Relaxed structures: CoCuSi2

Films of CoCuSi2 with (010) faces were cut to different thicknesses. Each has the bulk's composition, and bare surfaces. Indices refer to the conventional cell of the ordered crystal (Pmc21). The in-plane lattice was held at the bulk's, and all atoms relaxed.

The (010) surface of CoCuSi2 (Pmc21), 5.7 Å film, relaxed in PBEsol (GPAW):
8
Lattice="5.1934 0 0 0 3.3309 0 0 0 17.9351" pbc="T T F"
Cu 5.037 1.665 6.748
Si 3.447 0 7.178
Si 1.766 1.665 8.119
Co 0.138 0 8.567
Co 2.734 0 9.368
Si 4.362 1.665 9.816
Si 0.85 0 10.758
Cu 2.44 1.665 11.188

The (010) surface of CoCuSi2 (Pmc21), 11.3 Å film, relaxed in PBEsol (GPAW):
16
Lattice="5.1934 0 0 0 3.3309 0 0 0 23.5916" pbc="T T F"
Cu 5.004 1.665 6.759
Si 3.402 0 7.16
Si 1.733 1.665 8.132
Co 0.094 0 8.578
Co 2.702 0 9.348
Si 4.299 1.665 9.8
Si 0.932 0 10.721
Cu 2.608 1.665 11.443
Cu 0.011 1.665 12.149
Si 3.529 0 12.87
Si 1.702 1.665 13.791
Co 0.105 0 14.243
Co 2.691 0 15.014
Si 4.329 1.665 15.46
Si 0.805 0 16.432
Cu 2.408 1.665 16.833

The (010) surface of CoCuSi2 (Pmc21), 17.0 Å film, relaxed in PBEsol (GPAW):
24
Lattice="5.1934 0 0 0 3.3309 0 0 0 29.2481" pbc="T T F"
Cu 4.99 1.665 6.746
Si 3.386 0 7.148
Si 1.719 1.665 8.123
Co 0.081 0 8.565
Co 2.688 0 9.339
Si 4.287 1.665 9.79
Si 0.917 0 10.712
Cu 2.597 1.665 11.433
Cu 0.003 1.665 12.15
Si 3.518 0 12.86
Si 1.694 1.665 13.79
Co 0.087 0 14.256
Co 2.684 0 14.992
Si 4.291 1.665 15.458
Si 0.921 0 16.388
Cu 2.599 1.665 17.098
Cu 0 1.665 17.815
Si 3.514 0 18.536
Si 1.691 1.665 19.458
Co 0.091 0 19.909
Co 2.677 0 20.683
Si 4.316 1.665 21.125
Si 0.789 0 22.1
Cu 2.393 1.665 22.502
